Relaxed structures: Sn3Si11C2

In Sn3Si11C2, one Sn atom in 9 (site 1 of 3) was replaced by Mg or Ge. All runs used one cell of 48 atoms, in which the atoms and the lattice relaxed.

Sn3Si11C2 (P3m1), relaxed in PBEsol:
{"group": "P3m1", "cell": {"a": 3.789, "c": 25.403}, "sites": [["C", "1a", 0, 0, 0.6441], ["C", "1b", "1/3", "2/3", 0.758], ["Si", "1a", 0, 0, 0.1369], ["Si", "1a", 0, 0, 0.2286], ["Si", "1a", 0, 0, 0.4074], ["Si", "1a", 0, 0, 0.5006], ["Si", "1a", 0, 0, 0.8664], ["Si", "1b", "1/3", "2/3", 0.0135], ["Si", "1b", "1/3", "2/3", 0.1052], ["Si", "1b", "1/3", "2/3", 0.3759], ["Si", "1b", "1/3", "2/3", 0.5321], ["Si", "1b", "1/3", "2/3", 0.6253], ["Si", "1b", "1/3", "2/3", 0.8331], ["Sn", "1a", 0, 0, 0.7309], ["Sn", "1a", 0, 0, 0.9674], ["Sn", "1b", "1/3", "2/3", 0.2746]]}

Sn3Si11C2 (P3m1), relaxed in HSE06:
{"group": "P3m1", "cell": {"a": 3.798, "c": 25.392}, "sites": [["C", "1a", 0, 0, 0.6447], ["C", "1b", "1/3", "2/3", 0.7584], ["Si", "1a", 0, 0, 0.1369], ["Si", "1a", 0, 0, 0.2288], ["Si", "1a", 0, 0, 0.4068], ["Si", "1a", 0, 0, 0.5001], ["Si", "1a", 0, 0, 0.867], ["Si", "1b", "1/3", "2/3", 0.0134], ["Si", "1b", "1/3", "2/3", 0.1053], ["Si", "1b", "1/3", "2/3", 0.3753], ["Si", "1b", "1/3", "2/3", 0.5316], ["Si", "1b", "1/3", "2/3", 0.6249], ["Si", "1b", "1/3", "2/3", 0.8336], ["Sn", "1a", 0, 0, 0.7313], ["Sn", "1a", 0, 0, 0.9683], ["Sn", "1b", "1/3", "2/3", 0.2737]]}

Mg substituting for Sn (site 1 of 3) in Sn3Si11C2 (P3m1), 1 in 9, relaxed in r2SCAN:
{"group": "P31m", "cell": {"a": 6.51, "c": 25.76}, "sites": [["C", "1a", 0, 0, 0.2405], ["C", "2b", "1/3", "2/3", 0.2411], ["C", "3c", 0, 0.6676, 0.3545], ["Mg", "1a", 0, 0, 0.709], ["Si", "1a", 0, 0, 0.1664], ["Si", "1a", 0, 0, 0.3762], ["Si", "1a", 0, 0, 0.4689], ["Si", "1a", 0, 0, 0.6146], ["Si", "1a", 0, 0, 0.8989], ["Si", "1a", 0, 0, 0.989], ["Si", "2b", "1/3", "2/3", 0.1671], ["Si", "2b", "1/3", "2/3", 0.3751], ["Si", "2b", "1/3", "2/3", 0.4663], ["Si", "2b", "1/3", "2/3", 0.6267], ["Si", "2b", "1/3", "2/3", 0.8954], ["Si", "2b", "1/3", "2/3", 0.9862], ["Si", "3c", 0, 0.66, 0.5914], ["Si", "3c", 0, 0.6616, 0.4991], ["Si", "3c", 0, 0.6657, 0.1333], ["Si", "3c", 0, 0.6699, 0.8644], ["Si", "3c", 0, 0.7145, 0.7745], ["Sn", "2b", "1/3", "2/3", 0.7311], ["Sn", "3c", 0, 0.6636, 0.0336], ["Sn", "3c", 0, 0.6674, 0.2688]]}

Mg substituting for Sn (site 1 of 3) in Sn3Si11C2 (P3m1), 1 in 9, relaxed in PBEsol:
{"group": "P31m", "cell": {"a": 6.459, "c": 25.773}, "sites": [["C", "1a", 0, 0, 0.7592], ["C", "2b", "1/3", "2/3", 0.7579], ["C", "3c", 0, 0.3317, 0.6454], ["Mg", "1a", 0, 0, 0.2994], ["Si", "1a", 0, 0, 0.0087], ["Si", "1a", 0, 0, 0.0982], ["Si", "1a", 0, 0, 0.393], ["Si", "1a", 0, 0, 0.531], ["Si", "1a", 0, 0, 0.624], ["Si", "1a", 0, 0, 0.8333], ["Si", "2b", "1/3", "2/3", 0.015], ["Si", "2b", "1/3", "2/3", 0.1058], ["Si", "2b", "1/3", "2/3", 0.371], ["Si", "2b", "1/3", "2/3", 0.5351], ["Si", "2b", "1/3", "2/3", 0.6259], ["Si", "2b", "1/3", "2/3", 0.8318], ["Si", "3c", 0, 0.2581, 0.2249], ["Si", "3c", 0, 0.3252, 0.1357], ["Si", "3c", 0, 0.3353, 0.8661], ["Si", "3c", 0, 0.3407, 0.5012], ["Si", "3c", 0, 0.3477, 0.4092], ["Sn", "2b", "1/3", "2/3", 0.2661], ["Sn", "3c", 0, 0.332, 0.7308], ["Sn", "3c", 0, 0.3408, 0.9653]]}

Mg substituting for Sn (site 1 of 3) in Sn3Si11C2 (P3m1), 1 in 9, relaxed in HSE06:
{"group": "P31m", "cell": {"a": 6.487, "c": 25.731}, "sites": [["C", "1a", 0, 0, 0.7592], ["C", "2b", "1/3", "2/3", 0.7585], ["C", "3c", 0, 0.3324, 0.646], ["Mg", "1a", 0, 0, 0.2931], ["Si", "1a", 0, 0, 0.0103], ["Si", "1a", 0, 0, 0.1003], ["Si", "1a", 0, 0, 0.3871], ["Si", "1a", 0, 0, 0.531], ["Si", "1a", 0, 0, 0.6238], ["Si", "1a", 0, 0, 0.8335], ["Si", "2b", "1/3", "2/3", 0.0138], ["Si", "2b", "1/3", "2/3", 0.1048], ["Si", "2b", "1/3", "2/3", 0.3726], ["Si", "2b", "1/3", "2/3", 0.5341], ["Si", "2b", "1/3", "2/3", 0.6253], ["Si", "2b", "1/3", "2/3", 0.8326], ["Si", "3c", 0, 0.2788, 0.2253], ["Si", "3c", 0, 0.3289, 0.1355], ["Si", "3c", 0, 0.3345, 0.8666], ["Si", "3c", 0, 0.3391, 0.501], ["Si", "3c", 0, 0.3419, 0.4088], ["Sn", "2b", "1/3", "2/3", 0.2681], ["Sn", "3c", 0, 0.3325, 0.7313], ["Sn", "3c", 0, 0.3373, 0.9663]]}

Ge substituting for Sn (site 1 of 3) in Sn3Si11C2 (P3m1), 1 in 9, relaxed in r2SCAN:
{"group": "P31m", "cell": {"a": 6.574, "c": 25.318}, "sites": [["C", "1a", 0, 0, 0.7588], ["C", "2b", "1/3", "2/3", 0.7586], ["C", "3c", 0, 0.3331, 0.6436], ["Ge", "1a", 0, 0, 0.2725], ["Si", "1a", 0, 0, 0.0139], ["Si", "1a", 0, 0, 0.1057], ["Si", "1a", 0, 0, 0.369], ["Si", "1a", 0, 0, 0.5305], ["Si", "1a", 0, 0, 0.6237], ["Si", "1a", 0, 0, 0.8343], ["Si", "2b", "1/3", "2/3", 0.0161], ["Si", "2b", "1/3", "2/3", 0.1085], ["Si", "2b", "1/3", "2/3", 0.3744], ["Si", "2b", "1/3", "2/3", 0.5295], ["Si", "2b", "1/3", "2/3", 0.6232], ["Si", "2b", "1/3", "2/3", 0.834], ["Si", "3c", 0, 0.315, 0.2321], ["Si", "3c", 0, 0.3297, 0.1395], ["Si", "3c", 0, 0.3299, 0.4043], ["Si", "3c", 0, 0.3315, 0.498], ["Si", "3c", 0, 0.3339, 0.8678], ["Sn", "2b", "1/3", "2/3", 0.2732], ["Sn", "3c", 0, 0.3334, 0.7308], ["Sn", "3c", 0, 0.3357, 0.9694]]}

Ge substituting for Sn (site 1 of 3) in Sn3Si11C2 (P3m1), 1 in 9, relaxed in PBEsol:
{"group": "P31m", "cell": {"a": 6.546, "c": 25.272}, "sites": [["C", "1a", 0, 0, 0.758], ["C", "2b", "1/3", "2/3", 0.7578], ["C", "3c", 0, 0.3331, 0.6434], ["Ge", "1a", 0, 0, 0.2734], ["Si", "1a", 0, 0, 0.0135], ["Si", "1a", 0, 0, 0.1053], ["Si", "1a", 0, 0, 0.3696], ["Si", "1a", 0, 0, 0.5313], ["Si", "1a", 0, 0, 0.6245], ["Si", "1a", 0, 0, 0.8336], ["Si", "2b", "1/3", "2/3", 0.016], ["Si", "2b", "1/3", "2/3", 0.1084], ["Si", "2b", "1/3", "2/3", 0.375], ["Si", "2b", "1/3", "2/3", 0.5302], ["Si", "2b", "1/3", "2/3", 0.624], ["Si", "2b", "1/3", "2/3", 0.8332], ["Si", "3c", 0, 0.3148, 0.232], ["Si", "3c", 0, 0.3295, 0.1395], ["Si", "3c", 0, 0.3296, 0.4051], ["Si", "3c", 0, 0.3314, 0.4986], ["Si", "3c", 0, 0.334, 0.867], ["Sn", "2b", "1/3", "2/3", 0.2739], ["Sn", "3c", 0, 0.3334, 0.7305], ["Sn", "3c", 0, 0.3361, 0.9685]]}

Ge substituting for Sn (site 1 of 3) in Sn3Si11C2 (P3m1), 1 in 9, relaxed in HSE06:
{"group": "P31m", "cell": {"a": 6.559, "c": 25.271}, "sites": [["C", "1a", 0, 0, 0.7584], ["C", "2b", "1/3", "2/3", 0.7582], ["C", "3c", 0, 0.3332, 0.644], ["Ge", "1a", 0, 0, 0.2726], ["Si", "1a", 0, 0, 0.0136], ["Si", "1a", 0, 0, 0.1056], ["Si", "1a", 0, 0, 0.3692], ["Si", "1a", 0, 0, 0.5307], ["Si", "1a", 0, 0, 0.624], ["Si", "1a", 0, 0, 0.8341], ["Si", "2b", "1/3", "2/3", 0.0158], ["Si", "2b", "1/3", "2/3", 0.1084], ["Si", "2b", "1/3", "2/3", 0.3745], ["Si", "2b", "1/3", "2/3", 0.5298], ["Si", "2b", "1/3", "2/3", 0.6236], ["Si", "2b", "1/3", "2/3", 0.8338], ["Si", "3c", 0, 0.3154, 0.2321], ["Si", "3c", 0, 0.3297, 0.1394], ["Si", "3c", 0, 0.3299, 0.4044], ["Si", "3c", 0, 0.3315, 0.4982], ["Si", "3c", 0, 0.3339, 0.8676], ["Sn", "2b", "1/3", "2/3", 0.2732], ["Sn", "3c", 0, 0.3334, 0.7309], ["Sn", "3c", 0, 0.3357, 0.9693]]}
